Relaxed structures: NbSSe

One point defect at a time was put into NbSSe: S vacancy; Nb vacancy (next to 6 Se). The perfect cell has 24 atoms. Its lattice was held, and the atoms relaxed.

A neutral Nb vacancy (next to 6 Se) in NbSSe (P-6m2), 24-atom cell, relaxed in PBE+D3(BJ) (VASP):
{"group": "P-6m2", "cell": {"a": 6.721, "c": 12.221}, "sites": [["Nb", "1c", "1/3", "2/3", 0], ["Nb", "3j", 0.3342, 0.1671, 0], ["Nb", "3k", 0.5051, 0.0101, 0.5], ["S", "2g", 0, 0, 0.1259], ["S", "6n", 0.0003, 0.5001, 0.1265], ["Se", "2h", "1/3", "2/3", 0.3641], ["Se", "6n", 0.3359, 0.1679, 0.361]]}
